Ta3C2 (P63/mmc)

The starting structure is that of Ti3C2 (P6_3/mmc), with Ti replaced by Ta.

How was it computed?
PBEsol: plane-wave DFT (ABINIT), gave the structure
PET-MAD-S 1.6: machine-learned potential, relaxed for itself

Computing times, on virtual CPUs of a shared server
Method | k-points | One run
PBEsol (ABINIT) | 11×11×2 | 4.2 min on 6 CPUs
SCAN (GPAW) | 11×11×2 | not given
PET-MAD-S 1.6 | n/a | under 1 s on 1 CPU
One run is the wall time to compute the 10-atom cell from scratch, at fixed geometry with those k-points, plus any analysis of its bands, orbitals and charges, which differs between methods.

A machine-learned potential finds that this structure, once disturbed, distorts and gains at least 225 meV per atom. The density of states is a broadened average over interpolated bands, and can be 20% or more from the value at the Fermi level itself. The formation energy's elemental references include diamond-cubic C.

Where are the atoms?
The crystal is hexagonal (P63/mmc). Its primitive cell in fractional coordinates:
a, b, c = 3.119, 3.119, 15.5 Å; α, β, γ = 90°, 90°, 120°
C 0.6667 0.3333 0.9147
C 0.3333 0.6667 0.4147
C 0.6667 0.3333 0.5853
C 0.3333 0.6667 0.0853
Ta 0.3333 0.6667 0.8398
Ta 0.6667 0.3333 0.3398
Ta 0.6667 0.3333 0.1602
Ta 0.3333 0.6667 0.6602
Ta 0 0 0
Ta 0 0 0.5

What is known of its stability?
At 0 K, PET-MAD-S 1.6 finds it unstable against strain.

What does the calculation predict?
Property | Method and value
Formation energy (eV/atom) | PBEsol gives −0.385, PET-MAD-S 1.6 gives −0.442
Volume per atom (Å³) | PBEsol gives 13.06, PET-MAD-S 1.6 gives 13.32
Density of states at E_F (states/eV per atom) | PBEsol gives 0.58

It has no band gap in PBEsol, and the states at the Fermi level are mainly Ta d.

What has been measured?
A sample of this composition has been made, with a cell that fits R-3m (Gusev et al., 2007).